Computed properties of FeMn2Co3Pt4 (Amm2)

This crystal was derived from FeCo5Ni4 (Amm2; itself made from Co by substitution) by replacing Ni by Pt, then replacing 40% of the Co by Mn in an ordered pattern.

PBEsol: plane-wave DFT, gave the structure
PET-OMat-S: machine-learned potential, relaxed for itself

Computing times, on virtual CPUs of a shared AMD EPYC server
Method | k-points | One run
PBEsol | 12×8×12 | 4.7 min on 2 CPUs
r2SCAN | 12×8×12 | 2.9 min on 4 CPUs
PET-OMat-S | n/a | under 1 s on 1 CPU
PBEsol+DMFT (w2dynamics) | 12×8×12 | not given
One run is the wall time to compute the 10-atom cell from scratch, at fixed geometry with those k-points, plus any analysis of its bands, orbitals and charges, which differs between methods. DMFT's k-points and times are for primitive cells, which can have fewer atoms, and one run covers its bands and all the iterations of its loop.

A machine-learned potential finds that this structure, once disturbed, distorts and gains at least 33 meV per atom. The formation energy's elemental references include antiferromagnetic fcc Mn. The density of states is a broadened average over interpolated bands, and can be 20% or more from the value at the Fermi level itself. Bulk FeMn2Co3Pt4 was computed with parallel spins. At its relaxed geometry under PBEsol, one antiparallel start ends within 15 meV per magnetic atom, so the true order is left open.

The crystal is orthorhombic (Amm2). Its primitive cell in JSON:
{"lattice_angstrom": [[0.0, -2.7877, 0.0], [4.3088, 0.0, 0.0], [0.0, 1.3938, 10.8915]], "species": ["Fe", "Mn", "Mn", "Co", "Co", "Co", "Pt", "Pt", "Pt", "Pt"], "fractional": [[0.742, 0.0, 0.484], [0.4618, 0.5, 0.9236], [0.6661, 0.5, 0.3321], [0.33, 0.0, 0.6599], [0.2521, 0.5, 0.5042], [0.1508, 0.0, 0.3015], [0.9319, 0.0, 0.8639], [0.8529, 0.5, 0.7058], [0.5434, 0.0, 0.0868], [0.0691, 0.5, 0.1382]]}

Method | Formation energy (eV/atom) | Spin moment per atom (μB) | Volume per atom (Å³) | Density of states within 0.4 eV of E_F (states/eV per atom)
PBEsol | −0.014 | 1.57 | 13.08 | 1.02
PET-OMat-S | −0.085 | n/a | 13.70 | n/a

It has no band gap in PBEsol, and the states at the Fermi level are mainly Co d and Pt d. r2SCAN in a DFT program disagrees on the density of states within 0.4 eV of E_F, giving 0.61 states/eV per atom. Dynamical mean-field theory (PBEsol+DMFT in w2dynamics; U = 7.3 eV and J = 0.88 eV on Co d; U = 6.6 eV and J = 0.82 eV on Fe d; U = 6 eV and J = 0.76 eV on Mn d) describes the paramagnet at 600 K. Such results depend on U and J. The paramagnet is a bad metal, in which d electrons of Fe and Mn scatter too strongly to form quasiparticles, so it has no mass enhancement. It has unscreened d moments of up to 3.8 μB.

At 0 K, PET-OMat-S finds it unstable, with imaginary vibration at the zone centre (down to 40i cm⁻¹).